Relaxed structures: InAs

In InAs, one In atom in 16 was replaced by Si or Cu. All runs used one cell of 32 atoms, in which the atoms and the lattice relaxed.

InAs (Fm-3m), relaxed in optPBE-vdW (VASP):
{"group": "Fm-3m", "cell": {"a": 5.798}, "sites": [["As", "4b", 0, 0, 0.5], ["In", "4a", 0, 0, 0]]}

Si substituting for In in InAs (Fm-3m), 1 in 16, relaxed in r2SCAN (VASP):
{"group": "Im-3m", "cell": {"a": 11.331}, "sites": [["As", "8c", 0.25, 0.25, 0.25], ["As", "12d", 0, 0.25, 0.5], ["As", "12e", 0, 0, 0.2286], ["In", "6b", 0, 0, 0.5], ["In", "24h", 0, 0.2491, 0.2491], ["Si", "2a", 0, 0, 0]]}

Si substituting for In in InAs (Fm-3m), 1 in 16, relaxed in PBEsol (VASP):
{"group": "Im-3m", "cell": {"a": 11.273}, "sites": [["As", "8c", 0.25, 0.25, 0.25], ["As", "12d", 0, 0.25, 0.5], ["As", "12e", 0, 0, 0.228], ["In", "6b", 0, 0, 0.5], ["In", "24h", 0, 0.2492, 0.2492], ["Si", "2a", 0, 0, 0]]}

Si substituting for In in InAs (Fm-3m), 1 in 16, relaxed in optPBE-vdW (VASP):
{"group": "Im-3m", "cell": {"a": 11.546}, "sites": [["As", "8c", 0.25, 0.25, 0.25], ["As", "12d", 0, 0.25, 0.5], ["As", "12e", 0, 0, 0.2267], ["In", "6b", 0, 0, 0.5], ["In", "24h", 0, 0.249, 0.249], ["Si", "2a", 0, 0, 0]]}

Cu substituting for In in InAs (Fm-3m), 1 in 16, relaxed in r2SCAN (VASP):
{"group": "Im-3m", "cell": {"a": 11.304}, "sites": [["As", "8c", 0.25, 0.25, 0.25], ["As", "12d", 0, 0.25, 0.5], ["As", "12e", 0, 0, 0.2315], ["Cu", "2a", 0, 0, 0], ["In", "6b", 0, 0, 0.5], ["In", "24h", 0, 0.2487, 0.2487]]}

Cu substituting for In in InAs (Fm-3m), 1 in 16, relaxed in PBEsol (VASP):
{"group": "Im-3m", "cell": {"a": 11.262}, "sites": [["As", "8c", 0.25, 0.25, 0.25], ["As", "12d", 0, 0.25, 0.5], ["As", "12e", 0, 0, 0.2231], ["Cu", "2a", 0, 0, 0], ["In", "6b", 0, 0, 0.5], ["In", "24h", 0, 0.2492, 0.2492]]}

Cu substituting for In in InAs (Fm-3m), 1 in 16, relaxed in optPBE-vdW (VASP):
{"group": "Im-3m", "cell": {"a": 11.54}, "sites": [["As", "8c", 0.25, 0.25, 0.25], ["As", "12d", 0, 0.25, 0.5], ["As", "12e", 0, 0, 0.2229], ["Cu", "2a", 0, 0, 0], ["In", "6b", 0, 0, 0.5], ["In", "24h", 0, 0.2491, 0.2491]]}
